Relaxed structures: Ga3AlP3As

In Ga3AlP3As, every As atom was replaced by N or Sb. Each began in the structure of Ga3AlP3As, and the atoms and the lattice relaxed within its symmetry.

Ga3AlP3As (R3m), relaxed in r2SCAN:
{"group": "R3m", "cell": {"a": 3.896, "c": 38.187}, "sites": [["Al", "3a", 0, 0, 0.0017], ["As", "3a", 0, 0, 0.3123], ["Ga", "3a", 0, 0, 0.2481], ["Ga", "3a", 0, 0, 0.4994], ["Ga", "3a", 0, 0, 0.7508], ["P", "3a", 0, 0, 0.0637], ["P", "3a", 0, 0, 0.5613], ["P", "3a", 0, 0, 0.8126]]}

Ga3AlP3As (R3m), relaxed in HISS+SOC:
{"group": "R3m", "cell": {"a": 3.878, "c": 38.043}, "sites": [["Al", "3a", 0, 0, 0.9983], ["As", "3a", 0, 0, 0.6878], ["Ga", "3a", 0, 0, 0.2492], ["Ga", "3a", 0, 0, 0.5006], ["Ga", "3a", 0, 0, 0.7519], ["P", "3a", 0, 0, 0.1874], ["P", "3a", 0, 0, 0.4387], ["P", "3a", 0, 0, 0.9362]]}

Ga3AlP3N (R3m), relaxed in r2SCAN:
{"group": "R3m", "cell": {"a": 3.676, "c": 36.32}, "sites": [["Al", "3a", 0, 0, 0.0078], ["Ga", "3a", 0, 0, 0.2524], ["Ga", "3a", 0, 0, 0.4974], ["Ga", "3a", 0, 0, 0.7416], ["N", "3a", 0, 0, 0.6873], ["P", "3a", 0, 0, 0.1878], ["P", "3a", 0, 0, 0.4328], ["P", "3a", 0, 0, 0.9429]]}

Ga3AlP3N (R3m), relaxed in PBEsol:
{"group": "R3m", "cell": {"a": 3.669, "c": 36.275}, "sites": [["Al", "3a", 0, 0, 0.008], ["Ga", "3a", 0, 0, 0.2524], ["Ga", "3a", 0, 0, 0.4973], ["Ga", "3a", 0, 0, 0.7415], ["N", "3a", 0, 0, 0.6871], ["P", "3a", 0, 0, 0.1879], ["P", "3a", 0, 0, 0.4328], ["P", "3a", 0, 0, 0.943]]}

Ga3AlP3N (R3m), relaxed in HISS+SOC:
{"group": "R3m", "cell": {"a": 3.658, "c": 36.193}, "sites": [["Al", "3a", 0, 0, 0.9923], ["Ga", "3a", 0, 0, 0.2584], ["Ga", "3a", 0, 0, 0.5027], ["Ga", "3a", 0, 0, 0.7476], ["N", "3a", 0, 0, 0.3124], ["P", "3a", 0, 0, 0.0571], ["P", "3a", 0, 0, 0.5673], ["P", "3a", 0, 0, 0.8122]]}

Ga3AlP3Sb (R3m), relaxed in r2SCAN:
{"group": "R3m", "cell": {"a": 3.978, "c": 39.194}, "sites": [["Al", "3a", 0, 0, 0.9938], ["Ga", "3a", 0, 0, 0.2477], ["Ga", "3a", 0, 0, 0.5018], ["Ga", "3a", 0, 0, 0.7558], ["P", "3a", 0, 0, 0.1874], ["P", "3a", 0, 0, 0.4414], ["P", "3a", 0, 0, 0.9335], ["Sb", "3a", 0, 0, 0.6887]]}

Ga3AlP3Sb (R3m), relaxed in PBEsol:
{"group": "R3m", "cell": {"a": 3.965, "c": 39.117}, "sites": [["Al", "3a", 0, 0, 0.0065], ["Ga", "3a", 0, 0, 0.2439], ["Ga", "3a", 0, 0, 0.4982], ["Ga", "3a", 0, 0, 0.7523], ["P", "3a", 0, 0, 0.0668], ["P", "3a", 0, 0, 0.5586], ["P", "3a", 0, 0, 0.8127], ["Sb", "3a", 0, 0, 0.3111]]}

Ga3AlP3Sb (R3m), relaxed in HISS+SOC:
{"group": "R3m", "cell": {"a": 3.956, "c": 39.033}, "sites": [["Al", "3a", 0, 0, 0.9938], ["Ga", "3a", 0, 0, 0.2477], ["Ga", "3a", 0, 0, 0.5017], ["Ga", "3a", 0, 0, 0.7558], ["P", "3a", 0, 0, 0.1874], ["P", "3a", 0, 0, 0.4414], ["P", "3a", 0, 0, 0.9335], ["Sb", "3a", 0, 0, 0.6887]]}

Ga3AlP3Sb (R3m), held on the lattice of Ga3AlP3As, relaxed in r2SCAN:
{"group": "R3m", "cell": {"a": 3.896, "c": 38.184}, "sites": [["Al", "3a", 0, 0, 0.0064], ["Ga", "3a", 0, 0, 0.2439], ["Ga", "3a", 0, 0, 0.4981], ["Ga", "3a", 0, 0, 0.7522], ["P", "3a", 0, 0, 0.0669], ["P", "3a", 0, 0, 0.5587], ["P", "3a", 0, 0, 0.8128], ["Sb", "3a", 0, 0, 0.311]]}

Ga3AlP3Sb (R3m), held on the lattice of Ga3AlP3As, relaxed in PBEsol:
{"group": "R3m", "cell": {"a": 3.888, "c": 38.118}, "sites": [["Al", "3a", 0, 0, 0.9934], ["Ga", "3a", 0, 0, 0.2477], ["Ga", "3a", 0, 0, 0.502], ["Ga", "3a", 0, 0, 0.7564], ["P", "3a", 0, 0, 0.1871], ["P", "3a", 0, 0, 0.4413], ["P", "3a", 0, 0, 0.9328], ["Sb", "3a", 0, 0, 0.6893]]}

Ga3AlP3Sb (R3m), held on the lattice of Ga3AlP3As, relaxed in HISS+SOC:
{"group": "R3m", "cell": {"a": 3.878, "c": 38.043}, "sites": [["Al", "3a", 0, 0, 0.9936], ["Ga", "3a", 0, 0, 0.2478], ["Ga", "3a", 0, 0, 0.5019], ["Ga", "3a", 0, 0, 0.7561], ["P", "3a", 0, 0, 0.1872], ["P", "3a", 0, 0, 0.4412], ["P", "3a", 0, 0, 0.9331], ["Sb", "3a", 0, 0, 0.689]]}
